Ca3W2O7 (I4/mmm)

Ca3W2O7 was built from Ca3Mn2O7 (I4/mmm) by replacing Mn by W.

We optimised the atoms and lattice with plane-wave r2SCAN in our DFT code, keeping the symmetry. We then ran the hybrid HSE06 (our DFT code) on the result. For comparison we relaxed it with PBEsol (our DFT code) and the machine-learned potential CHGNet 0.3.0.

Computing times, on virtual CPUs of a shared AMD EPYC server
Method | k-points | One run
r2SCAN (our DFT code) | 8×8×8 | 54 s on 1 CPU
r2SCAN (VASP) | 8×8×8 | not given
PBEsol (our DFT code) | 8×8×8 | 37 s on 1 CPU
TASK (VASP) | 8×8×8 | not given
r2SCAN+rVV10 (VASP) | 8×8×8 | not given
HSE06 (our DFT code) | 8×8×8 | 46 s on 12 CPUs
CHGNet 0.3.0 | n/a | under 1 s on 1 CPU
One run is the wall time to compute the 12-atom cell from scratch, at fixed geometry with those k-points, plus any analysis of its bands, orbitals and charges, which differs between methods.

A machine-learned potential finds that this structure, once disturbed, distorts and gains at least 113 meV per atom. HSE06 tends to make a metal's bands too wide and its moments too large, so a GGA is often nearer to measurement. The density of states is a broadened average over interpolated bands, and can be 20% or more from the value at the Fermi level itself.

Tetragonal, I4/mmm (No. 139), with a = 3.933 Å, c = 19.677 Å
O 2b (0, 0, 1/2), 4e (0, 0, 0.2984), 8g (0, 1/2, 0.0992)
Ca 2a (0, 0, 0), 4e (0, 0, 0.1867)
W 4e (0, 0, 0.4008)

At 0 K, PBEsol finds it unstable, with imaginary vibration at the zone centre (down to 74i cm⁻¹).

Property | Method and value
Formation energy (eV/atom) | r2SCAN gives −2.577, PBEsol gives −2.466
Volume per atom (Å³) | r2SCAN gives 12.68, PBEsol gives 12.55, CHGNet 0.3.0 gives 13.81
Bulk modulus (GPa) | PBEsol gives 180
Density of states within 0.4 eV of E_F (states/eV per atom) | r2SCAN gives 0.35, HSE06 gives 0.28, PBEsol gives 0.35
Highest phonon at Γ (cm⁻¹) | PBEsol gives 752, CHGNet 0.3.0 gives 595

It has no band gap in r2SCAN, and the states at the Fermi level are mainly W d. It has none in HSE06 either.